Relaxed structures: Sc3In2AlN6

Films of Sc3In2AlN6 with (100) faces were cut to different thicknesses. Each has the bulk's composition, and bare surfaces. Indices refer to the conventional cell of the ordered crystal (C2/m). The in-plane lattice was held at the bulk's, and all atoms relaxed.

Sc3In2AlN6 (C2/m), relaxed in PBEsol (VASP):
{"group": "C2/m", "cell": {"a": 10.537, "b": 3.174, "c": 8.89, "beta": 115.22}, "sites": [["Al", "2a", 0, 0, 0], ["In", "4i", 0.1646, 0.5, 0.8323], ["N", "4i", 0.0079, 0, 0.2459], ["N", "4i", 0.1492, 0.5, 0.0738], ["N", "4i", 0.1644, 0.5, 0.577], ["Sc", "2c", 0, 0, 0.5], ["Sc", "4i", 0.1653, 0.5, 0.329]]}

The (100) surface of Sc3In2AlN6 (C2/m), 4.8 Å film, relaxed in PBEsol (VASP):
12
Lattice="8.8902 0 0 0 3.1738 0 0 0 16.1517" pbc="T T F"
In 0.014 0 6.465
Sc 4.443 0 6.611
N 6.637 0 6.551
N 2.201 0 6.741
N 4.423 1.587 7.92
Al 2.245 1.587 8.076
Sc 6.69 1.587 8.076
N 0.066 1.587 8.232
N 2.289 0 9.41
Sc 0.046 0 9.541
N 6.743 0 9.601
In 4.475 0 9.687

The (100) surface of Sc3In2AlN6 (C2/m), 9.5 Å film, relaxed in PBEsol (VASP):
24
Lattice="8.8902 0 0 0 3.1738 0 0 0 20.9183" pbc="T T F"
In 0.033 0 6.544
Sc 4.445 0 6.631
N 6.613 0 6.574
N 2.236 0 6.722
N 4.398 1.587 7.931
Al 2.197 1.587 7.954
Sc 6.763 1.587 7.974
N 0.099 1.587 8.137
N 2.274 0 9.521
Sc 0.064 0 9.698
In 4.485 0 9.7
N 6.737 0 9.671
In 2.249 1.587 11.218
Sc 6.67 1.587 11.22
N 8.888 1.587 11.247
N 4.46 1.587 11.398
N 6.635 0 12.781
Sc 8.861 0 12.944
N 2.336 0 12.987
Al 4.537 0 12.965
N 4.499 1.587 14.197
N 0.122 1.587 14.344
Sc 2.29 1.587 14.287
In 6.701 1.587 14.374

The (100) surface of Sc3In2AlN6 (C2/m), 14.3 Å film, relaxed in PBEsol (VASP):
36
Lattice="8.8902 0 0 0 3.1738 0 0 0 25.685" pbc="T T F"
In 0.031 0 6.536
Sc 4.448 0 6.622
N 6.615 0 6.569
N 2.231 0 6.724
N 4.399 1.587 7.926
Al 2.201 1.587 7.966
Sc 6.756 1.587 7.983
N 0.096 1.587 8.147
N 2.278 0 9.518
Sc 0.065 0 9.671
In 4.483 0 9.686
N 6.731 0 9.66
Sc 6.674 1.587 11.246
In 2.258 1.587 11.268
N 8.877 1.587 11.269
N 4.48 1.587 11.422
Sc 0.044 0 12.842
Al 4.49 0 12.842
N 6.641 0 12.774
N 2.338 0 12.911
N 4.499 1.587 14.263
N 0.102 1.587 14.416
Sc 2.305 1.587 14.439
In 6.721 1.587 14.417
Sc 0.023 0 16.014
N 2.248 0 16.025
In 4.496 0 15.999
N 6.701 0 16.167
N 8.883 1.587 17.538
Sc 2.223 1.587 17.702
Al 6.778 1.587 17.719
N 4.58 1.587 17.759
N 6.748 0 18.961
In 0.058 0 19.149
N 2.364 0 19.116
Sc 4.531 0 19.063
